Relaxed structures: YbNi2P2

Films of YbNi2P2 with (100) faces were cut to different thicknesses. Each has the bulk's composition, and bare surfaces. The in-plane lattice was held at the bulk's, and all atoms relaxed.

YbNi2P2 (I4/mmm), relaxed in r2SCAN:
{"group": "I4/mmm", "cell": {"a": 3.834, "c": 9.327}, "sites": [["Ni", "4d", 0, 0.5, 0.25], ["P", "4e", 0, 0, 0.3775], ["Yb", "2a", 0, 0, 0]]}

YbNi2P2 (I4/mmm), relaxed in PBEsol:
{"group": "I4/mmm", "cell": {"a": 3.799, "c": 9.301}, "sites": [["Ni", "4d", 0, 0.5, 0.25], ["P", "4e", 0, 0, 0.3783], ["Yb", "2a", 0, 0, 0]]}

YbNi2P2 (I4/mmm), relaxed in r2SCAN+rVV10:
{"group": "I4/mmm", "cell": {"a": 3.819, "c": 9.302}, "sites": [["Ni", "4d", 0, 0.5, 0.25], ["P", "4e", 0, 0, 0.3778], ["Yb", "2a", 0, 0, 0]]}

The (100) surface of YbNi2P2 (I4/mmm), 5.8 Å film, relaxed in r2SCAN:
15
Lattice="9.3265 0 0 0 3.8343 0 0 0 16.8412" pbc="T T F"
P 1.134 1.917 6.397
P 8.192 1.917 6.397
Yb 4.663 1.917 6.502
Ni 2.175 0 6.69
Ni 7.152 0 6.69
Yb 0 0 8.421
P 3.5 0 8.421
P 5.827 0 8.421
Ni 2.326 1.917 8.421
Ni 7.001 1.917 8.421
Ni 2.175 0 10.151
Ni 7.152 0 10.151
Yb 4.663 1.917 10.34
P 1.134 1.917 10.444
P 8.192 1.917 10.444

The (100) surface of YbNi2P2 (I4/mmm), 5.8 Å film, relaxed in PBEsol:
15
Lattice="9.3002 0 0 0 3.7983 0 0 0 16.8412" pbc="T T F"
P 1.127 1.899 6.41
P 8.173 1.899 6.41
Yb 4.65 1.899 6.528
Ni 2.176 0 6.691
Ni 7.124 0 6.691
Yb 0 0 8.421
P 3.496 0 8.421
P 5.804 0 8.421
Ni 2.312 1.899 8.421
Ni 6.988 1.899 8.421
Ni 2.176 0 10.15
Ni 7.124 0 10.15
Yb 4.65 1.899 10.313
P 1.127 1.899 10.432
P 8.173 1.899 10.432

The (100) surface of YbNi2P2 (I4/mmm), 5.8 Å film, relaxed in r2SCAN+rVV10:
15
Lattice="9.3 0 0 0 3.819 0 0 0 16.8412" pbc="T T F"
P 1.131 1.909 6.397
P 8.169 1.909 6.397
Yb 4.65 1.909 6.501
Ni 2.174 0 6.692
Ni 7.126 0 6.692
Yb 0 0 8.421
P 3.494 0 8.421
P 5.806 0 8.421
Ni 2.317 1.909 8.421
Ni 6.983 1.909 8.421
Ni 2.174 0 10.149
Ni 7.126 0 10.149
Yb 4.65 1.909 10.341
P 1.131 1.909 10.444
P 8.169 1.909 10.444

The (100) surface of YbNi2P2 (I4/mmm), 7.7 Å film, relaxed in r2SCAN:
20
Lattice="9.3265 0 0 0 3.8343 0 0 0 18.7618" pbc="T T F"
P 1.128 1.917 6.415
P 8.198 1.917 6.415
Yb 4.663 1.917 6.512
Ni 2.156 0 6.693
Ni 7.17 0 6.693
P 3.509 0 8.388
P 5.818 0 8.388
Ni 2.317 1.917 8.418
Ni 7.01 1.917 8.418
Yb 0 0 8.469
Ni 2.346 0 10.344
Ni 6.98 0 10.344
Yb 4.663 1.917 10.292
P 1.155 1.917 10.373
P 8.172 1.917 10.373
Ni 2.507 1.917 12.069
Ni 6.82 1.917 12.069
Yb 0 0 12.249
P 3.535 0 12.347
P 5.792 0 12.347

The (100) surface of YbNi2P2 (I4/mmm), 7.7 Å film, relaxed in PBEsol:
20
Lattice="9.3002 0 0 0 3.7983 0 0 0 18.7618" pbc="T T F"
P 1.123 1.899 6.439
P 8.177 1.899 6.439
Yb 4.65 1.899 6.542
Ni 2.161 0 6.701
Ni 7.139 0 6.701
P 3.508 0 8.399
P 5.792 0 8.399
Ni 2.306 1.899 8.433
Ni 6.994 1.899 8.433
Yb 0 0 8.477
Ni 2.344 0 10.329
Ni 6.957 0 10.329
Yb 4.65 1.899 10.284
P 1.142 1.899 10.363
P 8.158 1.899 10.363
Ni 2.489 1.899 12.06
Ni 6.811 1.899 12.06
Yb 0 0 12.22
P 3.527 0 12.323
P 5.773 0 12.323

The (100) surface of YbNi2P2 (I4/mmm), 7.7 Å film, relaxed in r2SCAN+rVV10:
20
Lattice="9.3 0 0 0 3.819 0 0 0 18.7618" pbc="T T F"
P 1.126 1.909 6.419
P 8.174 1.909 6.419
Yb 4.65 1.909 6.514
Ni 2.157 0 6.697
Ni 7.143 0 6.697
P 3.503 0 8.394
P 5.797 0 8.394
Ni 2.309 1.909 8.423
Ni 6.991 1.909 8.423
Yb 0 0 8.47
Ni 2.341 0 10.338
Ni 6.959 0 10.338
Yb 4.65 1.909 10.292
P 1.147 1.909 10.368
P 8.153 1.909 10.368
Ni 2.493 1.909 12.065
Ni 6.807 1.909 12.065
Yb 0 0 12.248
P 3.524 0 12.343
P 5.776 0 12.343

The (100) surface of YbNi2P2 (I4/mmm), 9.6 Å film, relaxed in r2SCAN:
25
Lattice="9.3265 0 0 0 3.8343 0 0 0 20.6824" pbc="T T F"
P 1.135 1.917 6.413
P 8.191 1.917 6.413
Yb 4.663 1.917 6.502
Ni 2.17 0 6.693
Ni 7.156 0 6.693
P 3.507 0 8.403
P 5.819 0 8.403
Ni 2.328 1.917 8.411
Ni 6.998 1.917 8.411
Yb 0 0 8.456
Ni 2.346 0 10.341
Ni 6.981 0 10.341
P 1.139 1.917 10.341
Yb 4.663 1.917 10.341
P 8.187 1.917 10.341
Yb 0 0 12.226
P 3.507 0 12.28
P 5.819 0 12.28
Ni 2.328 1.917 12.271
Ni 6.998 1.917 12.271
Ni 2.17 0 13.99
Ni 7.156 0 13.99
Yb 4.663 1.917 14.18
P 1.135 1.917 14.269
P 8.191 1.917 14.269

The (100) surface of YbNi2P2 (I4/mmm), 9.6 Å film, relaxed in PBEsol:
25
Lattice="9.3002 0 0 0 3.7983 0 0 0 20.6824" pbc="T T F"
P 1.129 1.899 6.447
P 8.171 1.899 6.447
Yb 4.65 1.899 6.547
Ni 2.173 0 6.711
Ni 7.127 0 6.711
P 3.506 0 8.422
P 5.794 0 8.422
Ni 2.316 1.899 8.434
Ni 6.985 1.899 8.434
Yb 0 0 8.471
Ni 2.34 0 10.341
Ni 6.96 0 10.341
P 1.128 1.899 10.341
Yb 4.65 1.899 10.341
P 8.172 1.899 10.341
Yb 0 0 12.211
Ni 2.316 1.899 12.248
Ni 6.985 1.899 12.248
P 3.506 0 12.261
P 5.794 0 12.261
Ni 2.173 0 13.972
Ni 7.127 0 13.972
Yb 4.65 1.899 14.136
P 1.129 1.899 14.236
P 8.171 1.899 14.236

The (100) surface of YbNi2P2 (I4/mmm), 9.6 Å film, relaxed in r2SCAN+rVV10:
25
Lattice="9.3 0 0 0 3.819 0 0 0 20.6824" pbc="T T F"
P 1.133 1.909 6.421
P 8.167 1.909 6.421
Yb 4.65 1.909 6.506
Ni 2.17 0 6.701
Ni 7.129 0 6.701
P 3.501 0 8.411
P 5.799 0 8.411
Ni 2.32 1.909 8.42
Ni 6.98 1.909 8.42
Yb 0 0 8.46
Ni 2.339 0 10.341
Ni 6.961 0 10.341
P 1.133 1.909 10.341
Yb 4.65 1.909 10.341
P 8.166 1.909 10.341
Yb 0 0 12.222
P 3.501 0 12.271
P 5.799 0 12.271
Ni 2.32 1.909 12.263
Ni 6.98 1.909 12.263
Ni 2.17 0 13.981
Ni 7.129 0 13.981
Yb 4.65 1.909 14.176
P 1.133 1.909 14.261
P 8.167 1.909 14.261

The (100) surface of YbNi2P2 (I4/mmm), 11.5 Å film, relaxed in r2SCAN:
30
Lattice="9.3265 0 0 0 3.8343 0 0 0 22.603" pbc="T T F"
P 1.134 1.917 6.415
P 8.192 1.917 6.415
Yb 4.663 1.917 6.505
Ni 2.167 0 6.691
Ni 7.159 0 6.691
P 3.505 0 8.398
P 5.821 0 8.398
Ni 2.323 1.917 8.415
Ni 7.004 1.917 8.415
Yb 0 0 8.46
Ni 2.338 0 10.332
Ni 6.988 0 10.332
Yb 4.663 1.917 10.334
P 1.142 1.917 10.353
P 8.184 1.917 10.353
Yb 0 0 12.269
P 3.521 0 12.25
P 5.806 0 12.25
Ni 2.325 1.917 12.271
Ni 7.001 1.917 12.271
Yb 4.663 1.917 14.143
Ni 2.34 0 14.188
Ni 6.986 0 14.188
P 1.158 1.917 14.205
P 8.168 1.917 14.205
Ni 2.496 1.917 15.912
Ni 6.831 1.917 15.912
Yb 0 0 16.098
P 3.529 0 16.188
P 5.798 0 16.188

The (100) surface of YbNi2P2 (I4/mmm), 11.5 Å film, relaxed in PBEsol:
30
Lattice="9.3002 0 0 0 3.7983 0 0 0 22.603" pbc="T T F"
P 1.127 1.899 6.457
P 8.173 1.899 6.457
Yb 4.65 1.899 6.557
Ni 2.17 0 6.719
Ni 7.13 0 6.719
P 3.504 0 8.426
P 5.797 0 8.426
Ni 2.311 1.899 8.446
Ni 6.99 1.899 8.446
Yb 0 0 8.487
Ni 2.333 0 10.341
Ni 6.968 0 10.341
Yb 4.65 1.899 10.342
P 1.132 1.899 10.361
P 8.168 1.899 10.361
P 3.518 0 12.242
P 5.782 0 12.242
Yb 0 0 12.261
Ni 2.318 1.899 12.262
Ni 6.983 1.899 12.262
Yb 4.65 1.899 14.116
Ni 2.339 0 14.157
Ni 6.961 0 14.157
P 1.146 1.899 14.177
P 8.154 1.899 14.177
Ni 2.48 1.899 15.884
Ni 6.82 1.899 15.884
Yb 0 0 16.047
P 3.523 0 16.146
P 5.777 0 16.146

The (100) surface of YbNi2P2 (I4/mmm), 11.5 Å film, relaxed in r2SCAN+rVV10:
30
Lattice="9.3 0 0 0 3.819 0 0 0 22.603" pbc="T T F"
P 1.132 1.909 6.427
P 8.168 1.909 6.427
Yb 4.65 1.909 6.512
Ni 2.168 0 6.704
Ni 7.132 0 6.704
P 3.5 0 8.411
P 5.8 0 8.411
Ni 2.315 1.909 8.427
Ni 6.985 1.909 8.427
Yb 0 0 8.468
Ni 2.332 0 10.335
Ni 6.968 0 10.335
Yb 4.65 1.909 10.338
P 1.137 1.909 10.356
P 8.163 1.909 10.356
P 3.513 0 12.247
P 5.787 0 12.247
Yb 0 0 12.265
Ni 2.318 1.909 12.268
Ni 6.982 1.909 12.268
Yb 4.65 1.909 14.135
Ni 2.335 0 14.176
Ni 6.965 0 14.176
P 1.15 1.909 14.192
P 8.15 1.909 14.192
Ni 2.482 1.909 15.899
Ni 6.818 1.909 15.899
Yb 0 0 16.091
P 3.518 0 16.176
P 5.782 0 16.176
